Relaxed structures: Ta2O5

A uniaxial stress strained Ta2O5 along [100]. Positive strain is tensile. The atoms and the rest of the lattice relaxed, so that the only stress is the imposed one.

Ta2O5 (C2/m), -2.4% uniaxial strain along [100], relaxed in r2SCAN (VASP):
{"group": "C2/m", "cell": {"a": 8.242, "b": 6.897, "c": 5.323, "beta": 128.04}, "sites": [["O", "2b", 0, 0.5, 0], ["O", "4f", 0.25, 0.25, 0.5], ["O", "4i", 0.0863, 0, 0.7958], ["Ta", "4i", 0.2209, 0, 0.6193]]}

Ta2O5 (C2/m), -2.4% uniaxial strain along [100], relaxed in PBEsol (VASP):
{"group": "C2/m", "cell": {"a": 8.352, "b": 6.813, "c": 5.576, "beta": 129.43}, "sites": [["O", "2b", 0, 0.5, 0], ["O", "4f", 0.25, 0.25, 0.5], ["O", "4i", 0.0866, 0, 0.7858], ["Ta", "4i", 0.2202, 0, 0.6195]]}

Ta2O5 (C2/m), -1.2% uniaxial strain along [100], relaxed in r2SCAN (VASP):
{"group": "C2/m", "cell": {"a": 8.338, "b": 6.85, "c": 5.432, "beta": 128.89}, "sites": [["O", "2b", 0, 0.5, 0], ["O", "4f", 0.25, 0.25, 0.5], ["O", "4i", 0.0876, 0, 0.7923], ["Ta", "4i", 0.2204, 0, 0.6198]]}

Ta2O5 (C2/m), -1.2% uniaxial strain along [100], relaxed in PBEsol (VASP):
{"group": "C2/m", "cell": {"a": 8.453, "b": 6.769, "c": 5.684, "beta": 130.31}, "sites": [["O", "2b", 0, 0.5, 0], ["O", "4f", 0.25, 0.25, 0.5], ["O", "4i", 0.0884, 0, 0.7831], ["Ta", "4i", 0.2195, 0, 0.6192]]}

Ta2O5 (C2/m), +1.2% uniaxial strain along [100], relaxed in r2SCAN (VASP):
{"group": "C2/m", "cell": {"a": 8.532, "b": 6.758, "c": 5.659, "beta": 130.58}, "sites": [["O", "2b", 0, 0.5, 0], ["O", "4f", 0.25, 0.25, 0.5], ["O", "4i", 0.0904, 0, 0.7857], ["Ta", "4i", 0.2194, 0, 0.6201]]}

Ta2O5 (C2/m), +1.2% uniaxial strain along [100], relaxed in PBEsol (VASP):
{"group": "C2/m", "cell": {"a": 8.66, "b": 6.684, "c": 5.897, "beta": 132.03}, "sites": [["O", "2b", 0, 0.5, 0], ["O", "4f", 0.25, 0.25, 0.5], ["O", "4i", 0.092, 0, 0.7784], ["Ta", "4i", 0.218, 0, 0.6182]]}

Ta2O5 (C2/m), +2.4% uniaxial strain along [100], relaxed in r2SCAN (VASP):
{"group": "C2/m", "cell": {"a": 8.632, "b": 6.714, "c": 5.768, "beta": 131.42}, "sites": [["O", "2b", 0, 0.5, 0], ["O", "4f", 0.25, 0.25, 0.5], ["O", "4i", 0.092, 0, 0.7829], ["Ta", "4i", 0.2187, 0, 0.6199]]}

Ta2O5 (C2/m), +2.4% uniaxial strain along [100], relaxed in PBEsol (VASP):
{"group": "C2/m", "cell": {"a": 8.765, "b": 6.64, "c": 6.004, "beta": 132.87}, "sites": [["O", "2b", 0, 0.5, 0], ["O", "4f", 0.25, 0.25, 0.5], ["O", "4i", 0.0938, 0, 0.7762], ["Ta", "4i", 0.2172, 0, 0.6176]]}

Ta2O5 (C2/m), +2.4% uniaxial strain along [100], other dimensions held, relaxed in r2SCAN (VASP):
{"group": "C2/m", "cell": {"a": 8.637, "b": 6.803, "c": 5.606, "beta": 130.44}, "sites": [["O", "2b", 0, 0.5, 0], ["O", "4f", 0.25, 0.25, 0.5], ["O", "4i", 0.0911, 0, 0.787], ["Ta", "4i", 0.2195, 0, 0.6211]]}

Ta2O5 (C2/m), +2.4% uniaxial strain along [100], other dimensions held, relaxed in PBEsol (VASP):
{"group": "C2/m", "cell": {"a": 8.762, "b": 6.726, "c": 5.852, "beta": 131.85}, "sites": [["O", "2b", 0, 0.5, 0], ["O", "4f", 0.25, 0.25, 0.5], ["O", "4i", 0.092, 0, 0.7786], ["Ta", "4i", 0.2181, 0, 0.6194]]}
